Hf2PdN (Cmcm)

The starting structure is a calculated one from the Alexandria database (agm002347152).

Our DFT code relaxed the cell in r2SCAN, with our DFT code's soft PAW datasets, plane waves to 500 eV, Gaussian smearing of 0.1 eV. A copy was also relaxed with the hybrid HSE06 (our DFT code), PBEsol (our DFT code) and the machine-learned potential MACE-MPA-0.

Computing times, on virtual CPUs of a shared AMD EPYC server
Method | k-points | One run
r2SCAN (our DFT code) | 12×9×12 | 1.8 min on 2 CPUs
r2SCAN (VASP) | 12×9×12 | not given
PBEsol (our DFT code) | 12×9×12 | 1.8 min on 1 CPU
MS1 (VASP) | 12×9×12 | not given
HSE12s (our DFT code) | 10×7×10 | 53 s on 16 CPUs
HSE06 (our DFT code) | 10×7×10 | 53 s on 16 CPUs
MACE-MPA-0 | n/a | under 1 s on 1 CPU
One run is the wall time to compute the 8-atom cell from scratch, at fixed geometry with those k-points, plus any analysis of its bands, orbitals and charges, which differs between methods.

HSE06 tends to make a metal's bands too wide and its moments too large, so a GGA is often nearer to measurement. The density of states is a broadened average over interpolated bands, and can be 20% or more from the value at the Fermi level itself. The k-mesh alone can make changes of about 3% in the density of states, so its trend here is hardly resolved.

data_Hf2PdN
_symmetry_space_group_name_H-M 'Cmcm'
_symmetry_Int_Tables_number 63
_cell_length_a 3.177
_cell_length_b 16.703
_cell_length_c 4.503
_cell_angle_alpha 90
_cell_angle_beta 90
_cell_angle_gamma 90
loop_
_atom_site_label
_atom_site_fract_x
_atom_site_fract_y
_atom_site_fract_z
N1 0 0.3026 0.25
Pd1 0 0.5453 0.25
Hf1 0 0.1011 0.75
Hf2 0 0.7093 0.25

At 0 K, PBEsol finds no imaginary vibration at the zone centre.

Property | r2SCAN | HSE06 | PBEsol | MACE-MPA-0
Formation energy (eV/atom) | −1.268 | −1.260 | −1.274 | −1.245
Volume per atom (Å³) | 14.94 | 14.97 | 14.65 | 14.89
Bulk modulus (GPa) | n/a | n/a | 202 | 173
Density of states at E_F (states/eV per atom) | 0.61 | 0.52 | 0.64 | n/a
Shear modulus (GPa) | n/a | n/a | 78 | 38
Debye temperature from elasticity (K) | n/a | n/a | 328 | 232
Highest phonon at Γ (cm⁻¹) | n/a | n/a | 545 | 403

It has no band gap in r2SCAN. It has none in HSE12s or HSE06 either.